Relaxed structures: SnSiGe2

A uniaxial stress strained SnSiGe2 along [0001]. Positive strain is tensile. Indices refer to the conventional cell of the ordered crystal (R3m). On the cubic axes of the simpler crystal in which Si and Sn aren't told apart, [0001] is of the type <111>. The atoms and the rest of the lattice relaxed, so that the only stress is the imposed one.

SnSiGe2 (R3m), -2.4% uniaxial strain along [0001], relaxed in PBEsol:
{"group": "R3m", "cell": {"a": 4.138, "c": 39.57}, "sites": [["Ge", "3a", 0, 0, 0.1871], ["Ge", "3a", 0, 0, 0.4434], ["Ge", "3a", 0, 0, 0.6876], ["Ge", "3a", 0, 0, 0.9312], ["Si", "3a", 0, 0, 0.2473], ["Si", "3a", 0, 0, 0.5031], ["Sn", "3a", 0, 0, 0.753], ["Sn", "3a", 0, 0, 0.9972]]}

SnSiGe2 (R3m), -1.2% uniaxial strain along [0001], relaxed in PBEsol:
{"group": "R3m", "cell": {"a": 4.127, "c": 40.057}, "sites": [["Ge", "3a", 0, 0, 0.1873], ["Ge", "3a", 0, 0, 0.4436], ["Ge", "3a", 0, 0, 0.6878], ["Ge", "3a", 0, 0, 0.9313], ["Si", "3a", 0, 0, 0.2471], ["Si", "3a", 0, 0, 0.5029], ["Sn", "3a", 0, 0, 0.7529], ["Sn", "3a", 0, 0, 0.997]]}

SnSiGe2 (R3m), +1.2% uniaxial strain along [0001], relaxed in PBEsol:
{"group": "R3m", "cell": {"a": 4.108, "c": 41.03}, "sites": [["Ge", "3a", 0, 0, 0.0684], ["Ge", "3a", 0, 0, 0.3118], ["Ge", "3a", 0, 0, 0.556], ["Ge", "3a", 0, 0, 0.8124], ["Si", "3a", 0, 0, 0.4974], ["Si", "3a", 0, 0, 0.7533], ["Sn", "3a", 0, 0, 0.0033], ["Sn", "3a", 0, 0, 0.2474]]}

SnSiGe2 (R3m), +2.4% uniaxial strain along [0001], relaxed in PBEsol:
{"group": "R3m", "cell": {"a": 4.099, "c": 41.516}, "sites": [["Ge", "3a", 0, 0, 0.0683], ["Ge", "3a", 0, 0, 0.3116], ["Ge", "3a", 0, 0, 0.5557], ["Ge", "3a", 0, 0, 0.8123], ["Si", "3a", 0, 0, 0.4975], ["Si", "3a", 0, 0, 0.7534], ["Sn", "3a", 0, 0, 0.0035], ["Sn", "3a", 0, 0, 0.2476]]}

SnSiGe2 (R3m), +2.4% uniaxial strain along [0001], other dimensions held, relaxed in PBEsol:
{"group": "R3m", "cell": {"a": 4.117, "c": 41.516}, "sites": [["Ge", "3a", 0, 0, 0.0683], ["Ge", "3a", 0, 0, 0.3117], ["Ge", "3a", 0, 0, 0.5558], ["Ge", "3a", 0, 0, 0.8123], ["Si", "3a", 0, 0, 0.4975], ["Si", "3a", 0, 0, 0.7534], ["Sn", "3a", 0, 0, 0.0034], ["Sn", "3a", 0, 0, 0.2475]]}
